Relaxed structures: RhAl

Films of RhAl with (110) faces were cut to different thicknesses. Each has the bulk's composition, and bare surfaces. The in-plane lattice was held at the bulk's, and all atoms relaxed.

The (110) surface of RhAl (Pm-3m), 4.2 Å film, relaxed in PBE:
4
Lattice="3.0013 0 0 0 4.2445 0 0 0 15.1223" pbc="T T F"
Rh 1.501 0 6.542
Al 0 2.122 6.509
Al 0 0 8.614
Rh 1.501 2.122 8.58

The (110) surface of RhAl (Pm-3m), 4.2 Å film, relaxed in r2SCAN:
4
Lattice="2.9778 0 0 0 4.2113 0 0 0 15.1223" pbc="T T F"
Al 0 2.106 6.522
Rh 1.489 0 6.551
Al 0 0 8.6
Rh 1.489 2.106 8.571

The (110) surface of RhAl (Pm-3m), 8.5 Å film, relaxed in PBE:
8
Lattice="3.0013 0 0 0 4.2445 0 0 0 19.3668" pbc="T T F"
Al 0 2.122 6.448
Rh 1.501 0 6.584
Al 0 0 8.601
Rh 1.501 2.122 8.659
Rh 1.501 0 10.708
Al 0 2.122 10.765
Rh 1.501 2.122 12.783
Al 0 0 12.919

The (110) surface of RhAl (Pm-3m), 8.5 Å film, relaxed in r2SCAN:
8
Lattice="2.9778 0 0 0 4.2113 0 0 0 19.3668" pbc="T T F"
Al 0 2.106 6.482
Rh 1.489 0 6.61
Al 0 0 8.609
Rh 1.489 2.106 8.666
Rh 1.489 0 10.7
Al 0 2.106 10.757
Rh 1.489 2.106 12.756
Al 0 0 12.885

The (110) surface of RhAl (Pm-3m), 12.7 Å film, relaxed in PBE:
12
Lattice="3.0013 0 0 0 4.2445 0 0 0 23.6113" pbc="T T F"
Al 0 2.122 6.42
Rh 1.501 0 6.593
Al 0 0 8.593
Rh 1.501 2.122 8.672
Al 0 2.122 10.744
Rh 1.501 0 10.751
Al 0 0 12.868
Rh 1.501 2.122 12.86
Rh 1.501 0 14.939
Al 0 2.122 15.018
Rh 1.501 2.122 17.018
Al 0 0 17.191

The (110) surface of RhAl (Pm-3m), 12.7 Å film, relaxed in r2SCAN:
12
Lattice="2.9778 0 0 0 4.2113 0 0 0 23.6113" pbc="T T F"
Al 0 2.106 6.473
Rh 1.489 0 6.637
Al 0 0 8.62
Rh 1.489 2.106 8.695
Rh 1.489 0 10.759
Al 0 2.106 10.752
Al 0 0 12.859
Rh 1.489 2.106 12.853
Rh 1.489 0 14.917
Al 0 2.106 14.991
Rh 1.489 2.106 16.974
Al 0 0 17.138

The (110) surface of RhAl (Pm-3m), 17.0 Å film, relaxed in PBE:
16
Lattice="3.0013 0 0 0 4.2445 0 0 0 27.8558" pbc="T T F"
Al 0 2.122 6.408
Rh 1.501 0 6.596
Al 0 0 8.591
Rh 1.501 2.122 8.678
Al 0 2.122 10.736
Rh 1.501 0 10.767
Al 0 0 12.86
Rh 1.501 2.122 12.877
Rh 1.501 0 14.979
Al 0 2.122 14.996
Al 0 0 17.12
Rh 1.501 2.122 17.089
Rh 1.501 0 19.178
Al 0 2.122 19.264
Rh 1.501 2.122 21.26
Al 0 0 21.448

The (110) surface of RhAl (Pm-3m), 17.0 Å film, relaxed in r2SCAN:
16
Lattice="2.9778 0 0 0 4.2113 0 0 0 27.8558" pbc="T T F"
Al 0 2.106 6.479
Rh 1.489 0 6.656
Al 0 0 8.635
Rh 1.489 2.106 8.717
Rh 1.489 0 10.79
Al 0 2.106 10.762
Al 0 0 12.869
Rh 1.489 2.106 12.885
Rh 1.489 0 14.971
Al 0 2.106 14.987
Al 0 0 17.094
Rh 1.489 2.106 17.066
Rh 1.489 0 19.139
Al 0 2.106 19.221
Rh 1.489 2.106 21.199
Al 0 0 21.377
